Trigonal Ba3GdInS6 from first principles

The starting structure is Materials Project mp-1190744.

Method
VASP relaxed the atoms and the lattice in PBE+U, with PBE PAW potentials (S, In_d, Ba_sv_GW, Gd), a 520 eV cutoff, Gaussian smearing of 0.05 eV, U = 6 eV on Gd f and 3×3×3 k-points along the computed cell's own vectors. The spins are collinear and spin–orbit coupling is left out, so no moment has an orbital part. An atom's moment is the part within a sphere round it, so the atoms' moments needn't add up to the cell's. In a test, a search of spin orders like the one below ended with antiparallel spins for three in four known antiferromagnets, and with parallel ones for seven in eight ferromagnets.

Computing times, on virtual CPUs of a shared server
Method | k-points | Work | Runs | Total CPU time
PBE+U (VASP) | 3×3×3 | 1 cell of 22 atoms, relaxed | 3 | 2.3 h
A total includes any relaxation, mostly from another method's geometry, and further runs for band edges, spin states, other properties or references, whose cells and meshes can differ.

The PBE+U formation energy is against the pure elements, each relaxed by the same method. It includes the fitted corrections of Wang et al. (2021) that the Materials Project uses: −0.503 eV for each S. In a test on known compounds, such values lay typically 0.05 eV per atom from measured enthalpies, and over 0.18 in one case of ten. It doesn't show whether the crystal is stable against other compounds.

Structure
The crystal is trigonal (R-3c). Its 22-atom cell in POSCAR format:
Ba3GdInS6
1.0
6.1023 3.5232 4.6496
-6.1023 3.5232 4.6496
0 -7.0463 4.6496
S In Ba Gd
12 2 6 2
Direct
0.5404 0.4103 0.1993
0.1993 0.5404 0.4103
0.4103 0.1993 0.5404
0.0404 0.6993 0.9103
0.9103 0.0404 0.6993
0.6993 0.9103 0.0404
0.4596 0.5897 0.8007
0.8007 0.4596 0.5897
0.5897 0.8007 0.4596
0.9596 0.3007 0.0897
0.0897 0.9596 0.3007
0.3007 0.0897 0.9596
0.5 0.5 0.5
0 0 0
0.6303 0.25 0.8697
0.8697 0.6303 0.25
0.25 0.8697 0.6303
0.1303 0.3697 0.75
0.75 0.1303 0.3697
0.3697 0.75 0.1303
0.25 0.25 0.25
0.75 0.75 0.75

Spin moments in μB, in the same order of atoms:
PBE+U: −0.01 −0.01 −0.01 −0.01 −0.01 −0.01 −0.01 −0.01 −0.01 −0.01 −0.01 −0.01 0.00 0.00 0.00 0.00 0.00 0.00 0.00 0.00 6.86 6.86

Results
Property | Method and value
Net spin moment of the 22-atom cell | PBE+U gives 14.00 μB
Formation energy | PBE+U gives −2.072 eV/atom
Volume | PBE+U gives 27.26 Å³ per atom

In PBE+U the state given has parallel spins, and a gap at the computed k-points. Its spins started with sizes of 7 μB on Gd. The crystal was first relaxed from a start with parallel spins, and one other pattern of signs was then tried at that geometry. The first state is the one given. The other had antiparallel spins that cancel, and lay within 1 meV per atom of Gd of it, above or below. So small a difference leaves the true order open. The relaxation kept the symmetry of the atoms and their starting spins. Any distortions of under 0.02 Å were then averaged out.

Experiment
The measured lattice constant a is 12.0718 Å at 153 K (Feng et al., 2012), while PBE+U gives 12.205 Å. The measured lattice constant c is 13.816 Å at 153 K (Feng et al., 2012), while PBE+U gives 13.949 Å.